HfTiSiGe (Pmma)

The starting structure is that of TiSi (Pmm2), with half of the Si replaced by Ge and half of the Ti replaced by Hf in one ordered arrangement.

How was it computed?
The DFT code relaxed the cell in PBE, with the DFT code's soft PAW datasets, plane waves to 420 eV, Gaussian smearing of 0.1 eV. A copy was also relaxed with r2SCAN.

Computing times, on virtual CPUs of a shared Intel Xeon (Granite Rapids) server
Method | k-points | One run
PBE | 9×5×8 | 86 s on 1 CPU
r2SCAN | 9×5×8 | 2.5 min on 1 CPU
One run is the wall time to compute the 8-atom cell from scratch, at fixed geometry with those k-points, plus any analysis of its bands, orbitals and charges, which differs between methods.

The density of states is a broadened average over interpolated bands, and can be 20% or more from the value at the Fermi level itself.

What does the calculation predict?
Property | PBE | r2SCAN
Formation energy (eV/atom) | −0.433 | −0.443
Volume per atom (Å³) | 16.99 | 16.78
Bulk modulus (GPa) | 115 | n/a
Density of states within 0.4 eV of E_F (states/eV per atom) | 0.58 | 0.49
Shear modulus (GPa) | 36 | n/a
Debye temperature from elasticity (K) | 277 | n/a

It has no band gap in PBE, and the states at the Fermi level are mainly Ti d and Hf d.

What is known of its stability?
At 0 K, PBE finds no imaginary vibration at the zone centre. The machine-learned potential MACE-MPA-0 relaxes the crystal into a higher symmetry, or very nearly so.

Where are the atoms?
data_HfTiSiGe
_symmetry_space_group_name_H-M 'Pmma'
_symmetry_Int_Tables_number 51
_cell_length_a 7.636
_cell_length_b 3.811
_cell_length_c 4.67
_cell_angle_alpha 90
_cell_angle_beta 90
_cell_angle_gamma 90
loop_
_atom_site_label
_atom_site_fract_x
_atom_site_fract_y
_atom_site_fract_z
Si1 0 0 0
Ti1 0.25 0.5 0.0179
Ge1 0 0.5 0.5
Hf1 0.25 0 0.5196